Relaxed structures: YPtZnAl2

One point defect at a time was put into YPtZnAl2: Y vacancy; Al-on-Pt antisite; H interstitial. The perfect cell has 25 atoms. Its lattice was held, and the atoms relaxed.

A neutral Y vacancy in YPtZnAl2 (I4mm), 25-atom cell, relaxed in r2SCAN:
{"group": "I4", "cell": {"a": 9.187, "c": 10.925}, "sites": [["Al", "4b", 0, 0.5, 0.244], ["Al", "8c", 0.1002, 0.8021, 0.2472], ["Al", "8c", 0.1018, 0.8001, 0.7499], ["Pt", "2a", 0, 0, 0.3779], ["Pt", "8c", 0.0987, 0.3047, 0.8735], ["Y", "8c", 0.1016, 0.2987, 0.5003], ["Zn", "2a", 0, 0, 0.6064], ["Zn", "8c", 0.0985, 0.2963, 0.1005]]}

A neutral Y vacancy in YPtZnAl2 (I4mm), 25-atom cell, relaxed in PBEsol:
{"group": "I4", "cell": {"a": 9.113, "c": 10.933}, "sites": [["Al", "4b", 0, 0.5, 0.2429], ["Al", "8c", 0.1, 0.8017, 0.2477], ["Al", "8c", 0.1023, 0.8, 0.7493], ["Pt", "2a", 0, 0, 0.3796], ["Pt", "8c", 0.0979, 0.3047, 0.8749], ["Y", "8c", 0.1012, 0.2991, 0.4997], ["Zn", "2a", 0, 0, 0.6061], ["Zn", "8c", 0.0986, 0.295, 0.1001]]}

A neutral Y vacancy in YPtZnAl2 (I4mm), 25-atom cell, relaxed in r2SCAN+SOC:
{"group": "I4", "cell": {"a": 9.184, "c": 10.915}, "sites": [["Al", "4b", 0, 0.5, 0.2443], ["Al", "8c", 0.1002, 0.8021, 0.2475], ["Al", "8c", 0.1017, 0.8004, 0.7504], ["Pt", "2a", 0, 0, 0.3778], ["Pt", "8c", 0.0986, 0.3047, 0.8735], ["Y", "8c", 0.1016, 0.2986, 0.4998], ["Zn", "2a", 0, 0, 0.606], ["Zn", "8c", 0.0985, 0.2962, 0.1002]]}

A neutral Al-on-Pt antisite in YPtZnAl2 (I4mm), 25-atom cell, relaxed in r2SCAN:
{"group": "I4", "cell": {"a": 9.187, "c": 10.925}, "sites": [["Al", "2a", 0, 0, 0.5911], ["Al", "4b", 0, 0.5, 0.445], ["Al", "8c", 0.0999, 0.7995, 0.4433], ["Al", "8c", 0.1001, 0.7987, 0.9485], ["Pt", "8c", 0.1016, 0.3023, 0.0737], ["Y", "2a", 0, 0, 0.1951], ["Y", "8c", 0.1011, 0.3035, 0.7015], ["Zn", "2a", 0, 0, 0.8101], ["Zn", "8c", 0.1012, 0.2993, 0.3011]]}

A neutral Al-on-Pt antisite in YPtZnAl2 (I4mm), 25-atom cell, relaxed in PBEsol:
{"group": "I4", "cell": {"a": 9.113, "c": 10.933}, "sites": [["Al", "2a", 0, 0, 0.5924], ["Al", "4b", 0, 0.5, 0.4444], ["Al", "8c", 0.0995, 0.7999, 0.4429], ["Al", "8c", 0.1001, 0.7985, 0.9484], ["Pt", "8c", 0.102, 0.3028, 0.075], ["Y", "2a", 0, 0, 0.1943], ["Y", "8c", 0.1012, 0.304, 0.7012], ["Zn", "2a", 0, 0, 0.81], ["Zn", "8c", 0.1014, 0.2992, 0.3009]]}

A neutral Al-on-Pt antisite in YPtZnAl2 (I4mm), 25-atom cell, relaxed in r2SCAN+SOC:
{"group": "I4", "cell": {"a": 9.184, "c": 10.915}, "sites": [["Al", "2a", 0, 0, 0.5911], ["Al", "4b", 0, 0.5, 0.4453], ["Al", "8c", 0.0999, 0.7995, 0.4434], ["Al", "8c", 0.1, 0.7987, 0.9489], ["Pt", "8c", 0.1018, 0.3025, 0.0737], ["Y", "2a", 0, 0, 0.1946], ["Y", "8c", 0.1011, 0.3038, 0.7011], ["Zn", "2a", 0, 0, 0.8102], ["Zn", "8c", 0.1012, 0.2992, 0.3009]]}

A neutral H interstitial in YPtZnAl2 (I4mm), 25-atom cell, relaxed in r2SCAN:
26
Lattice="-2.0543 6.1629 -5.4625 6.1629 2.0543 5.4625 6.1629 2.0543 -5.4625" pbc="T T T"
Al 4.109 6.163 -8.202
Al 6.208 8.212 -8.16
Y 2.042 6.164 -5.45
Y 6.175 6.162 -5.45
Y 6.17 2.1 -5.382
Zn 4.093 4.069 -4.352
Zn 0.015 4.115 -4.311
Zn 8.217 4.109 -4.288
Zn 8.202 8.211 -4.311
Al 4.109 6.163 -2.954
Al 2.059 4.09 -2.755
Al 6.157 4.109 -2.754
Al 6.159 8.235 -2.755
Al 4.099 2.048 -2.742
Al 8.172 6.168 -2.698
Pt 6.168 2.065 -1.366
Pt 2.168 6.154 -1.355
Pt 6.049 6.171 -1.355
Pt 10.267 6.153 -1.366
Pt 2.054 2.054 -1.323
H 4.109 6.163 -1.024
Y 8.217 4.109 0.006
Y 4.101 4.063 0.08
Zn 6.179 2.094 1.111
Al 4.114 2.054 2.709
Al 6.172 4.115 2.721

A neutral H interstitial in YPtZnAl2 (I4mm), 25-atom cell, relaxed in PBEsol:
26
Lattice="-2.0377 6.1132 -5.4665 6.1132 2.0377 5.4665 6.1132 2.0377 -5.4665" pbc="T T T"
Al 4.075 6.113 -8.219
Al 6.158 8.144 -8.169
Y 2.028 6.113 -5.464
Y 6.123 6.113 -5.464
Y 6.123 2.089 -5.391
Zn 4.057 4.031 -4.36
Zn 0.017 4.083 -4.321
Zn 8.151 4.075 -4.289
Zn 8.134 8.143 -4.321
Al 4.075 6.113 -2.964
Al 2.044 4.057 -2.758
Al 6.102 4.075 -2.758
Al 6.107 8.169 -2.758
Al 4.063 2.028 -2.749
Al 8.106 6.12 -2.702
Pt 6.114 2.045 -1.354
Pt 10.188 6.106 -1.354
Pt 2.038 2.038 -1.304
Pt 2.155 6.105 -1.341
Pt 5.996 6.121 -1.341
H 4.075 6.113 -0.989
Y 8.151 4.075 -0.01
Y 4.066 4.024 0.075
Zn 6.132 2.082 1.107
Al 4.087 2.038 2.708
Al 6.126 4.085 2.717

A neutral H interstitial in YPtZnAl2 (I4mm), 25-atom cell, relaxed in r2SCAN+SOC:
26
Lattice="-2.0536 6.1609 -5.4574 6.1609 2.0536 5.4574 6.1609 2.0536 -5.4574" pbc="T T T"
Al 4.107 6.161 -8.191
Al 6.208 8.209 -8.149
Y 2.041 6.163 -5.452
Y 6.174 6.159 -5.452
Y 6.168 2.101 -5.383
Zn 4.091 4.068 -4.351
Zn 0.016 4.114 -4.308
Zn 8.215 4.107 -4.286
Zn 8.198 8.208 -4.308
Al 4.107 6.161 -2.95
Al 4.098 2.048 -2.736
Al 2.059 4.09 -2.747
Al 6.154 4.108 -2.747
Al 8.168 6.166 -2.692
Al 6.156 8.232 -2.747
Pt 6.167 2.064 -1.365
Pt 2.169 6.154 -1.351
Pt 6.046 6.168 -1.351
Pt 10.262 6.151 -1.365
Pt 2.054 2.054 -1.322
H 4.107 6.161 -1.024
Y 8.215 4.107 0.001
Y 4.1 4.06 0.075
Zn 6.177 2.093 1.106
Al 4.114 2.053 2.71
Al 6.17 4.113 2.722
